Relaxed structures: GeSi2

In GeSi2, one Ge atom in 12 (site 4 of 4) was replaced by In or Sn. All runs used one cell of 36 atoms, in which the atoms and the lattice relaxed.

GeSi2 (P1), relaxed in PBEsol (GPAW):
36
Lattice="-1.788 3.901 7.5898 -8.5003 5.8533 -0.0027 -8.4995 -5.8521 -0.0012" pbc="T T T"
Si -7.114 -3.901 0.31
Si -7.114 0.001 0.31
Si -7.114 3.903 0.309
Si -5.811 -1.951 0.602
Si -14.311 0.001 0.6
Si -5.811 1.951 0.601
Si -10.299 -1.95 1.562
Si -1.799 0 1.563
Si -10.299 1.952 1.561
Ge -8.934 -3.901 1.881
Ge -8.934 0.001 1.88
Ge -8.934 3.902 1.88
Ge -13.391 0.001 2.821
Ge -4.892 1.951 2.822
Ge -13.392 3.903 2.82
Si -12.036 -1.95 3.159
Si -3.537 0 3.161
Si -12.037 1.951 3.159
Si -8.07 0 4.117
Si -16.57 1.951 4.115
Si -8.071 3.902 4.116
Ge -6.723 1.951 4.453
Ge -15.223 3.902 4.451
Ge -6.723 5.853 4.453
Si -11.234 -1.951 5.379
Si -11.234 1.951 5.379
Si -11.234 5.853 5.379
Ge -9.87 0 5.7
Ge -9.87 3.902 5.699
Ge -9.871 7.803 5.699
Si -5.803 1.95 6.674
Si -14.303 3.902 6.672
Si -5.803 5.852 6.673
Si -12.992 1.951 6.965
Si -4.493 3.901 6.966
Si -12.993 5.853 6.964

In substituting for Ge (site 4 of 4) in GeSi2 (P1), 1 in 12, relaxed in PBEsol (GPAW):
36
Lattice="-1.7939 3.9206 7.6256 -8.5499 5.8726 -0.0025 -8.5376 -5.8547 -0.0174" pbc="T T T"
Si -7.148 -3.908 0.252
Si -7.135 0.017 0.325
Si -7.153 3.906 0.284
Si -14.419 0.012 0.464
Si -5.84 -1.956 0.581
Si -5.836 1.971 0.652
Si -10.319 -1.973 1.553
Si -1.813 0.004 1.562
Si -10.327 1.988 1.558
Ge -8.941 -3.917 1.861
Ge -8.977 0.01 1.887
Ge -8.957 3.941 1.883
In -13.466 0.015 2.807
Ge -13.463 3.93 2.793
Ge -4.911 1.956 2.864
Si -12.012 -2.02 3.18
Si -3.562 -0.002 3.166
Si -12.025 2.062 3.179
Si -8.105 0.012 4.129
Si -16.688 1.979 4.134
Si -8.14 3.927 4.151
Ge -15.289 3.922 4.434
Ge -6.76 1.978 4.481
Ge -6.83 5.886 4.546
Si -11.284 -1.944 5.408
Si -11.293 1.999 5.402
Si -11.309 5.868 5.387
Ge -9.937 0.034 5.692
Ge -9.954 7.823 5.734
Ge -9.921 3.932 5.759
Si -5.827 1.97 6.698
Si -14.366 3.927 6.655
Si -5.861 5.881 6.734
Si -13.061 1.972 6.992
Si -4.527 3.933 6.997
Si -13.061 5.887 6.995

Sn substituting for Ge (site 4 of 4) in GeSi2 (P1), 1 in 12, relaxed in PBEsol (GPAW):
36
Lattice="-1.7943 3.9169 7.6189 -8.5357 5.8774 -0.004 -8.5349 -5.8762 -0.0023" pbc="T T T"
Si -7.152 -3.909 0.273
Si -7.136 0.008 0.325
Si -7.143 3.903 0.291
Si -14.408 0.001 0.47
Si -5.836 -1.96 0.589
Si -5.83 1.96 0.64
Si -10.312 -1.979 1.558
Si -1.807 0.001 1.567
Si -10.311 1.979 1.556
Ge -8.949 -3.933 1.875
Ge -8.97 0 1.89
Ge -8.951 3.934 1.88
Sn -13.453 0.002 2.83
Ge -13.449 3.938 2.804
Ge -4.909 1.94 2.857
Si -12.01 -2.056 3.192
Si -3.556 -0.006 3.168
Si -12.016 2.064 3.18
Si -8.1 -0.001 4.131
Si -16.666 1.973 4.137
Si -8.134 3.905 4.147
Ge -15.277 3.914 4.443
Ge -6.754 1.962 4.478
Ge -6.848 5.877 4.557
Si -11.271 -1.969 5.424
Si -11.281 1.977 5.414
Si -11.29 5.867 5.391
Ge -9.925 0.012 5.699
Ge -9.918 3.918 5.749
Ge -9.931 7.823 5.727
Si -5.826 1.959 6.698
Si -14.347 3.918 6.66
Si -5.84 5.875 6.734
Si -13.053 1.953 6.994
Si -4.518 3.919 6.995
Si -13.045 5.88 6.99
